Relaxed structures: Hf4SnGeSi2O16

A uniaxial stress strained Hf4SnGeSi2O16 along [001]. Positive strain is tensile. The atoms and the rest of the lattice relaxed, so that the only stress is the imposed one.

Hf4SnGeSi2O16 (P-4m2), -1.6% uniaxial strain along [001], relaxed in PBEsol (VASP):
{"group": "P-4m2", "cell": {"a": 6.677, "c": 6.14}, "sites": [["Ge", "1d", 0, 0, 0.5], ["Hf", "1a", 0, 0, 0], ["Hf", "1c", 0.5, 0.5, 0.5], ["Hf", "2g", 0, 0.5, 0.7287], ["O", "4j", 0, 0.1879, 0.6963], ["O", "4j", 0, 0.3163, 0.0609], ["O", "4k", 0.1823, 0.5, 0.4174], ["O", "4k", 0.3024, 0.5, 0.7772], ["Si", "2g", 0, 0.5, 0.2379], ["Sn", "1b", 0.5, 0.5, 0]]}

Hf4SnGeSi2O16 (P-4m2), -0.8% uniaxial strain along [001], relaxed in PBEsol (VASP):
{"group": "P-4m2", "cell": {"a": 6.66, "c": 6.19}, "sites": [["Ge", "1d", 0, 0, 0.5], ["Hf", "1a", 0, 0, 0], ["Hf", "1c", 0.5, 0.5, 0.5], ["Hf", "2g", 0, 0.5, 0.7275], ["O", "4j", 0, 0.1879, 0.6959], ["O", "4j", 0, 0.316, 0.0619], ["O", "4k", 0.1822, 0.5, 0.4177], ["O", "4k", 0.3028, 0.5, 0.7772], ["Si", "2g", 0, 0.5, 0.2382], ["Sn", "1b", 0.5, 0.5, 0]]}

Hf4SnGeSi2O16 (P-4m2), +0.8% uniaxial strain along [001], relaxed in PBEsol (VASP):
{"group": "P-4m2", "cell": {"a": 6.627, "c": 6.29}, "sites": [["Ge", "1d", 0, 0, 0.5], ["Hf", "1a", 0, 0, 0], ["Hf", "1c", 0.5, 0.5, 0.5], ["Hf", "2g", 0, 0.5, 0.724], ["O", "4j", 0, 0.188, 0.6947], ["O", "4j", 0, 0.3149, 0.0645], ["O", "4k", 0.1822, 0.5, 0.4183], ["O", "4k", 0.3033, 0.5, 0.7774], ["Si", "2g", 0, 0.5, 0.2387], ["Sn", "1b", 0.5, 0.5, 0]]}

Hf4SnGeSi2O16 (P-4m2), +1.6% uniaxial strain along [001], relaxed in PBEsol (VASP):
{"group": "P-4m2", "cell": {"a": 6.611, "c": 6.34}, "sites": [["Ge", "1d", 0, 0, 0.5], ["Hf", "1a", 0, 0, 0], ["Hf", "1c", 0.5, 0.5, 0.5], ["Hf", "2g", 0, 0.5, 0.7217], ["O", "4j", 0, 0.1882, 0.6939], ["O", "4j", 0, 0.3142, 0.0663], ["O", "4k", 0.1822, 0.5, 0.4185], ["O", "4k", 0.3035, 0.5, 0.7776], ["Si", "2g", 0, 0.5, 0.239], ["Sn", "1b", 0.5, 0.5, 0]]}

Hf4SnGeSi2O16 (P-4m2), +1.6% uniaxial strain along [001], other dimensions held, relaxed in PBEsol (VASP):
{"group": "P-4m2", "cell": {"a": 6.644, "c": 6.34}, "sites": [["Ge", "1d", 0, 0, 0.5], ["Hf", "1a", 0, 0, 0], ["Hf", "1c", 0.5, 0.5, 0.5], ["Hf", "2g", 0, 0.5, 0.7215], ["O", "4j", 0, 0.1881, 0.694], ["O", "4j", 0, 0.3145, 0.0662], ["O", "4k", 0.1817, 0.5, 0.4186], ["O", "4k", 0.3036, 0.5, 0.7773], ["Si", "2g", 0, 0.5, 0.2388], ["Sn", "1b", 0.5, 0.5, 0]]}
